Relaxed structures: Nb3Mo2

In Nb3Mo2, one Mo atom in 10 was replaced by Ti, Mn or Fe. All runs used one cell of 25 atoms, in which the atoms and the lattice relaxed.

Nb3Mo2 (I4/mmm), relaxed in PBEsol:
{"group": "I4/mmm", "cell": {"a": 3.205, "c": 16.081}, "sites": [["Mo", "4e", 0, 0, 0.4001], ["Nb", "2a", 0, 0, 0], ["Nb", "4e", 0, 0, 0.1965]]}

Nb3Mo2 (I4/mmm), relaxed in HSE06:
{"group": "I4/mmm", "cell": {"a": 3.214, "c": 16.158}, "sites": [["Mo", "4e", 0, 0, 0.4], ["Nb", "2a", 0, 0, 0], ["Nb", "4e", 0, 0, 0.1954]]}

Ti substituting for Mo in Nb3Mo2 (I4/mmm), 1 in 10, relaxed in r2SCAN:
{"group": "I4", "cell": {"a": 7.23, "c": 16.241}, "sites": [["Mo", "2a", 0, 0, 0.198], ["Mo", "8c", 0.0991, 0.3, 0.7], ["Mo", "8c", 0.104, 0.3008, 0.5], ["Nb", "2a", 0, 0, 0.4038], ["Nb", "2a", 0, 0, 0.6], ["Nb", "2a", 0, 0, 0.7976], ["Nb", "8c", 0.1003, 0.3002, 0.2957], ["Nb", "8c", 0.1022, 0.3039, 0.9034], ["Nb", "8c", 0.1026, 0.3037, 0.1009], ["Ti", "2a", 0, 0, 0.0006]]}

Ti substituting for Mo in Nb3Mo2 (I4/mmm), 1 in 10, relaxed in PBEsol:
{"group": "I4", "cell": {"a": 7.171, "c": 16.092}, "sites": [["Mo", "2a", 0, 0, 0.1987], ["Mo", "8c", 0.0991, 0.3001, 0.6999], ["Mo", "8c", 0.103, 0.3005, 0.5], ["Nb", "2a", 0, 0, 0.4034], ["Nb", "2a", 0, 0, 0.6], ["Nb", "2a", 0, 0, 0.7975], ["Nb", "8c", 0.0999, 0.3003, 0.2964], ["Nb", "8c", 0.1019, 0.3031, 0.903], ["Nb", "8c", 0.1022, 0.303, 0.1007], ["Ti", "2a", 0, 0, 0.0004]]}

Ti substituting for Mo in Nb3Mo2 (I4/mmm), 1 in 10, relaxed in HSE06:
{"group": "I4", "cell": {"a": 7.201, "c": 16.174}, "sites": [["Mo", "2a", 0, 0, 0.1968], ["Mo", "8c", 0.0991, 0.2999, 0.7002], ["Mo", "8c", 0.105, 0.3009, 0.4999], ["Nb", "2a", 0, 0, 0.4041], ["Nb", "2a", 0, 0, 0.6002], ["Nb", "2a", 0, 0, 0.7979], ["Nb", "8c", 0.1008, 0.3002, 0.2949], ["Nb", "8c", 0.1029, 0.305, 0.904], ["Nb", "8c", 0.1034, 0.3045, 0.101], ["Ti", "2a", 0, 0, 0.0006]]}

Mn substituting for Mo in Nb3Mo2 (I4/mmm), 1 in 10, relaxed in r2SCAN:
{"group": "I4", "cell": {"a": 7.194, "c": 16.17}, "sites": [["Mn", "2a", 0, 0, 0.0002], ["Mo", "2a", 0, 0, 0.1989], ["Mo", "8c", 0.1004, 0.3001, 0.6999], ["Mo", "8c", 0.1016, 0.301, 0.5002], ["Nb", "2a", 0, 0, 0.4038], ["Nb", "2a", 0, 0, 0.5999], ["Nb", "2a", 0, 0, 0.7967], ["Nb", "8c", 0.0982, 0.2968, 0.9052], ["Nb", "8c", 0.0985, 0.2972, 0.0989], ["Nb", "8c", 0.1004, 0.3001, 0.296]]}

Mn substituting for Mo in Nb3Mo2 (I4/mmm), 1 in 10, relaxed in PBEsol:
{"group": "I4", "cell": {"a": 7.139, "c": 16.034}, "sites": [["Mn", "2a", 0, 0, 0], ["Mo", "2a", 0, 0, 0.199], ["Mo", "8c", 0.1003, 0.3001, 0.6999], ["Mo", "8c", 0.1015, 0.301, 0.5002], ["Nb", "2a", 0, 0, 0.4035], ["Nb", "2a", 0, 0, 0.5999], ["Nb", "2a", 0, 0, 0.7971], ["Nb", "8c", 0.0984, 0.297, 0.9047], ["Nb", "8c", 0.0987, 0.2974, 0.099], ["Nb", "8c", 0.1003, 0.3001, 0.2964]]}

Mn substituting for Mo in Nb3Mo2 (I4/mmm), 1 in 10, relaxed in HSE06:
{"group": "I4", "cell": {"a": 7.159, "c": 16.121}, "sites": [["Mn", "2a", 0, 0, 0.0004], ["Mo", "2a", 0, 0, 0.1993], ["Mo", "8c", 0.1007, 0.3002, 0.7], ["Mo", "8c", 0.1014, 0.3009, 0.5001], ["Nb", "2a", 0, 0, 0.4044], ["Nb", "2a", 0, 0, 0.5999], ["Nb", "2a", 0, 0, 0.7956], ["Nb", "8c", 0.0978, 0.2964, 0.906], ["Nb", "8c", 0.0981, 0.2969, 0.0988], ["Nb", "8c", 0.1008, 0.3002, 0.2951]]}

Fe substituting for Mo in Nb3Mo2 (I4/mmm), 1 in 10, relaxed in r2SCAN:
{"group": "I4", "cell": {"a": 7.19, "c": 16.176}, "sites": [["Fe", "2a", 0, 0, 0.0004], ["Mo", "2a", 0, 0, 0.1985], ["Mo", "8c", 0.1006, 0.3001, 0.7], ["Mo", "8c", 0.1022, 0.3013, 0.5001], ["Nb", "2a", 0, 0, 0.4038], ["Nb", "2a", 0, 0, 0.5998], ["Nb", "2a", 0, 0, 0.797], ["Nb", "8c", 0.0983, 0.2977, 0.9051], ["Nb", "8c", 0.0986, 0.2982, 0.0991], ["Nb", "8c", 0.101, 0.3, 0.2958]]}

Fe substituting for Mo in Nb3Mo2 (I4/mmm), 1 in 10, relaxed in PBEsol:
{"group": "I4", "cell": {"a": 7.135, "c": 16.04}, "sites": [["Fe", "2a", 0, 0, 0.0001], ["Mo", "2a", 0, 0, 0.1986], ["Mo", "8c", 0.1006, 0.3001, 0.7], ["Mo", "8c", 0.1019, 0.3013, 0.5001], ["Nb", "2a", 0, 0, 0.4034], ["Nb", "2a", 0, 0, 0.5998], ["Nb", "2a", 0, 0, 0.7973], ["Nb", "8c", 0.0985, 0.2978, 0.9047], ["Nb", "8c", 0.0988, 0.2981, 0.0991], ["Nb", "8c", 0.1009, 0.3, 0.2962]]}

Fe substituting for Mo in Nb3Mo2 (I4/mmm), 1 in 10, relaxed in HSE06:
{"group": "I4", "cell": {"a": 7.155, "c": 16.129}, "sites": [["Fe", "2a", 0, 0, 0.0007], ["Mo", "2a", 0, 0, 0.1983], ["Mo", "8c", 0.1007, 0.3001, 0.7001], ["Mo", "8c", 0.1027, 0.3014, 0.5], ["Nb", "2a", 0, 0, 0.4043], ["Nb", "2a", 0, 0, 0.6], ["Nb", "2a", 0, 0, 0.7962], ["Nb", "8c", 0.0981, 0.2978, 0.9058], ["Nb", "8c", 0.0986, 0.2982, 0.0992], ["Nb", "8c", 0.1014, 0.3, 0.295]]}
